Relaxed structures: In4As3P

A uniaxial stress strained In4As3P along [001]. Positive strain is tensile. The atoms and the rest of the lattice relaxed, so that the only stress is the imposed one.

In4As3P (P-43m), +0.75% uniaxial strain along [001], relaxed in PBE (GPAW):
{"group": "P-42m", "cell": {"a": 6.101, "c": 6.163}, "sites": [["As", "1c", 0, 0, 0.5], ["As", "2e", 0, 0.5, 0], ["In", "4n", 0.2543, 0.2543, 0.2543], ["P", "1b", 0.5, 0.5, 0.5]]}

In4As3P (P-43m), +1.5% uniaxial strain along [001], relaxed in PBE (GPAW):
{"group": "P-42m", "cell": {"a": 6.086, "c": 6.209}, "sites": [["As", "1c", 0, 0, 0.5], ["As", "2e", 0, 0.5, 0], ["In", "4n", 0.2543, 0.2543, 0.2543], ["P", "1b", 0.5, 0.5, 0.5]]}

In4As3P (P-43m), +2.25% uniaxial strain along [001], relaxed in PBE (GPAW):
{"group": "P-42m", "cell": {"a": 6.071, "c": 6.255}, "sites": [["As", "1c", 0, 0, 0.5], ["As", "2e", 0, 0.5, 0], ["In", "4n", 0.2543, 0.2543, 0.2543], ["P", "1b", 0.5, 0.5, 0.5]]}

In4As3P (P-43m), +2.25% uniaxial strain along [001], other dimensions held, relaxed in PBE (GPAW):
{"group": "P-42m", "cell": {"a": 6.118, "c": 6.255}, "sites": [["As", "1c", 0, 0, 0.5], ["As", "2e", 0, 0.5, 0], ["In", "4n", 0.2543, 0.2543, 0.2543], ["P", "1b", 0.5, 0.5, 0.5]]}
